Relaxed structures: Ru2PtGa4

In Ru2PtGa4, one Pt atom in 4 was replaced by Ni, Cu or Ir. All runs used one cell of 28 atoms, in which the atoms and the lattice relaxed.

Ru2PtGa4 (I4/mmm), relaxed in r2SCAN+rVV10:
{"group": "I4/mmm", "cell": {"a": 5.922, "c": 6.012}, "sites": [["Ga", "8f", 0.25, 0.25, 0.25], ["Pt", "2a", 0, 0, 0], ["Ru", "4c", 0, 0.5, 0]]}

Ni substituting for Pt in Ru2PtGa4 (I4/mmm), 1 in 4, relaxed in r2SCAN:
{"group": "I4/mmm", "cell": {"a": 8.361, "c": 11.998}, "sites": [["Ga", "16n", 0, 0.236, 0.1246], ["Ga", "16n", 0, 0.2523, 0.3751], ["Ni", "2a", 0, 0, 0], ["Pt", "2b", 0, 0, 0.5], ["Pt", "4d", 0, 0.5, 0.25], ["Ru", "8f", 0.25, 0.25, 0.25], ["Ru", "8h", 0.2493, 0.2493, 0.5]]}

Ni substituting for Pt in Ru2PtGa4 (I4/mmm), 1 in 4, relaxed in PBEsol:
{"group": "I4/mmm", "cell": {"a": 8.345, "c": 11.955}, "sites": [["Ga", "16n", 0, 0.237, 0.1245], ["Ga", "16n", 0, 0.252, 0.3751], ["Ni", "2a", 0, 0, 0], ["Pt", "2b", 0, 0, 0.5], ["Pt", "4d", 0, 0.5, 0.25], ["Ru", "8f", 0.25, 0.25, 0.25], ["Ru", "8h", 0.2495, 0.2495, 0.5]]}

Ni substituting for Pt in Ru2PtGa4 (I4/mmm), 1 in 4, relaxed in r2SCAN+rVV10:
{"group": "I4/mmm", "cell": {"a": 8.333, "c": 11.966}, "sites": [["Ga", "16n", 0, 0.2362, 0.1246], ["Ga", "16n", 0, 0.2523, 0.3751], ["Ni", "2a", 0, 0, 0], ["Pt", "2b", 0, 0, 0.5], ["Pt", "4d", 0, 0.5, 0.25], ["Ru", "8f", 0.25, 0.25, 0.25], ["Ru", "8h", 0.2495, 0.2495, 0.5]]}

Cu substituting for Pt in Ru2PtGa4 (I4/mmm), 1 in 4, relaxed in r2SCAN:
{"group": "I4/mmm", "cell": {"a": 8.394, "c": 11.978}, "sites": [["Cu", "2a", 0, 0, 0], ["Ga", "16n", 0, 0.2427, 0.1243], ["Ga", "16n", 0, 0.2509, 0.375], ["Pt", "2b", 0, 0, 0.5], ["Pt", "4d", 0, 0.5, 0.25], ["Ru", "8f", 0.25, 0.25, 0.25], ["Ru", "8h", 0.2498, 0.2498, 0]]}

Cu substituting for Pt in Ru2PtGa4 (I4/mmm), 1 in 4, relaxed in PBEsol:
{"group": "I4/mmm", "cell": {"a": 8.376, "c": 11.951}, "sites": [["Cu", "2a", 0, 0, 0], ["Ga", "16n", 0, 0.2429, 0.1243], ["Ga", "16n", 0, 0.2507, 0.375], ["Pt", "2b", 0, 0, 0.5], ["Pt", "4d", 0, 0.5, 0.25], ["Ru", "8f", 0.25, 0.25, 0.25], ["Ru", "8h", 0.2497, 0.2497, 0]]}

Cu substituting for Pt in Ru2PtGa4 (I4/mmm), 1 in 4, relaxed in r2SCAN+rVV10:
{"group": "I4/mmm", "cell": {"a": 8.369, "c": 11.937}, "sites": [["Cu", "2a", 0, 0, 0], ["Ga", "16n", 0, 0.2425, 0.1242], ["Ga", "16n", 0, 0.2511, 0.3751], ["Pt", "2b", 0, 0, 0.5], ["Pt", "4d", 0, 0.5, 0.25], ["Ru", "8f", 0.25, 0.25, 0.25], ["Ru", "8h", 0.2498, 0.2498, 0.5]]}

Ir substituting for Pt in Ru2PtGa4 (I4/mmm), 1 in 4, relaxed in r2SCAN:
{"group": "I4/mmm", "cell": {"a": 8.373, "c": 12.093}, "sites": [["Ga", "16n", 0, 0.246, 0.1242], ["Ga", "16n", 0, 0.2521, 0.3754], ["Ir", "2a", 0, 0, 0], ["Pt", "2b", 0, 0, 0.5], ["Pt", "4d", 0, 0.5, 0.25], ["Ru", "8f", 0.25, 0.25, 0.25], ["Ru", "8h", 0.2478, 0.2478, 0.5]]}

Ir substituting for Pt in Ru2PtGa4 (I4/mmm), 1 in 4, relaxed in PBEsol:
{"group": "I4/mmm", "cell": {"a": 8.356, "c": 12.053}, "sites": [["Ga", "16n", 0, 0.2464, 0.1242], ["Ga", "16n", 0, 0.2518, 0.3753], ["Ir", "2a", 0, 0, 0], ["Pt", "2b", 0, 0, 0.5], ["Pt", "4d", 0, 0.5, 0.25], ["Ru", "8f", 0.25, 0.25, 0.25], ["Ru", "8h", 0.2479, 0.2479, 0.5]]}

Ir substituting for Pt in Ru2PtGa4 (I4/mmm), 1 in 4, relaxed in r2SCAN+rVV10:
{"group": "I4/mmm", "cell": {"a": 8.346, "c": 12.055}, "sites": [["Ga", "16n", 0, 0.2462, 0.1241], ["Ga", "16n", 0, 0.252, 0.3754], ["Ir", "2a", 0, 0, 0], ["Pt", "2b", 0, 0, 0.5], ["Pt", "4d", 0, 0.5, 0.25], ["Ru", "8f", 0.25, 0.25, 0.25], ["Ru", "8h", 0.2478, 0.2478, 0.5]]}
